Relaxed structures: Ba2CdSe2F2

In Ba2CdSe2F2, one F atom in 8 (site 1 of 2) was replaced by O or S. All runs used one cell of 28 atoms, in which the atoms and the lattice relaxed.

O substituting for F (site 1 of 2) in Ba2CdSe2F2 (P-4m2), 1 in 8, relaxed in r2SCAN:
{"group": "I-4m2", "cell": {"a": 8.564, "c": 19.393}, "sites": [["Ba", "8i", 0, 0.2513, 0.8305], ["Ba", "8i", 0, 0.261, 0.3236], ["Cd", "8g", 0.2479, 0.2479, 0.5], ["F", "2d", 0, 0.5, 0.75], ["F", "4e", 0, 0, 0.2461], ["F", "8h", 0.2422, 0.2577, 0.75], ["O", "2c", 0, 0.5, 0.25], ["Se", "8i", 0, 0.2486, 0.0829], ["Se", "8i", 0, 0.2488, 0.5845]]}

O substituting for F (site 1 of 2) in Ba2CdSe2F2 (P-4m2), 1 in 8, relaxed in PBEsol:
{"group": "I-4m2", "cell": {"a": 8.468, "c": 19.102}, "sites": [["Ba", "8i", 0, 0.2513, 0.8311], ["Ba", "8i", 0, 0.2608, 0.3241], ["Cd", "8g", 0.2479, 0.2479, 0.5], ["F", "2d", 0, 0.5, 0.75], ["F", "4e", 0, 0, 0.2459], ["F", "8h", 0.2425, 0.2575, 0.75], ["O", "2c", 0, 0.5, 0.25], ["Se", "8i", 0, 0.2485, 0.5851], ["Se", "8i", 0, 0.2487, 0.0836]]}

S substituting for F (site 1 of 2) in Ba2CdSe2F2 (P-4m2), 1 in 8, spin-polarized, relaxed in r2SCAN:
{"group": "I-4m2", "cell": {"a": 8.726, "c": 19.136}, "sites": [["Ba", "8i", 0, 0.2303, 0.3353], ["Ba", "8i", 0, 0.2517, 0.8288], ["Cd", "8g", 0.246, 0.246, 0], ["F", "2d", 0, 0.5, 0.75], ["F", "4e", 0, 0, 0.2493], ["F", "8h", 0.24, 0.26, 0.75], ["S", "2c", 0, 0.5, 0.25], ["Se", "8i", 0, 0.2477, 0.085], ["Se", "8i", 0, 0.2562, 0.5818]]}

S substituting for F (site 1 of 2) in Ba2CdSe2F2 (P-4m2), 1 in 8, spin-polarized, relaxed in PBEsol:
{"group": "I-4m2", "cell": {"a": 8.611, "c": 18.896}, "sites": [["Ba", "8i", 0, 0.2318, 0.3363], ["Ba", "8i", 0, 0.2511, 0.829], ["Cd", "8g", 0.2455, 0.2455, 0], ["F", "2d", 0, 0.5, 0.75], ["F", "4e", 0, 0, 0.2499], ["F", "8h", 0.2409, 0.2591, 0.75], ["S", "2c", 0, 0.5, 0.25], ["Se", "8i", 0, 0.2485, 0.0858], ["Se", "8i", 0, 0.2572, 0.5822]]}
